Crystal record: MgSnSi2O7 (C2)

MgSnSi2O7 was modelled from CdSnSi2O7 (C2; itself made from In2Ge2O7 by substitution) by replacing Cd by Mg.

PBE: plane-wave DFT, gave the structure
PBE0: hybrid DFT, at the PBE geometry
MACE-MPA-0: machine-learned potential, relaxed for itself

Computing times, on virtual CPUs of a shared Intel Xeon (Granite Rapids) server
Method | k-points | One run
PBE | 5×5×6 | 93 s on 1 CPU
r2SCAN | 5×5×6 | 36 s on 1 CPU
PBE0 | 3×3×3 | 95 s on 1 CPU
MACE-MPA-0 | n/a | under 1 s on 1 CPU
One run is the wall time to compute the 11-atom cell from scratch, at fixed geometry with those k-points, plus any analysis of its bands, orbitals and charges, which differs between methods.

Property | Method and value
Band gap (eV) | PBE gives 3.35, PBE0 gives 5.88
Formation energy (eV/atom) | PBE gives −2.451, MACE-MPA-0 gives −2.643
Volume per atom (Å³) | PBE gives 11.62, MACE-MPA-0 gives 11.63
Bulk modulus (GPa) | MACE-MPA-0 gives 150
Harmonic-mean electron mass (m_e) | PBE gives 0.447
Highest TO phonon at Γ (cm⁻¹) | PBE gives 1109, MACE-MPA-0 gives 1111

In PBE the gap is direct; the valence edge is mainly O p; the conduction edge is mainly Sn s and O s.

At 0 K, PBE finds no imaginary vibration at the zone centre.

The crystal is monoclinic (C2). Its primitive cell in extended XYZ format, in Å:
11
Lattice="3.2807 -4.2387 -0.0248 3.2807 4.2387 -0.0248 -1.0745 0 4.6037" pbc="T T T"
O 1.175 -1.369 1.022
O 4.312 -1.369 3.532
O 4.099 1.331 3.626
O 1.387 1.331 0.928
O 2.743 -3.939 2.277
O 1.805 -0.071 3.302
O 3.682 -0.071 1.252
Si 4.486 0.026 2.686
Si 1.001 0.026 1.868
Mg 3.281 -1.666 -0.025
Sn 3.281 1.534 -0.025

Mg has 6 O at 2.08 to 2.37 Å; Si has 4 O at 1.62 to 1.65 Å; Sn has 6 O at 2.05 to 2.13 Å.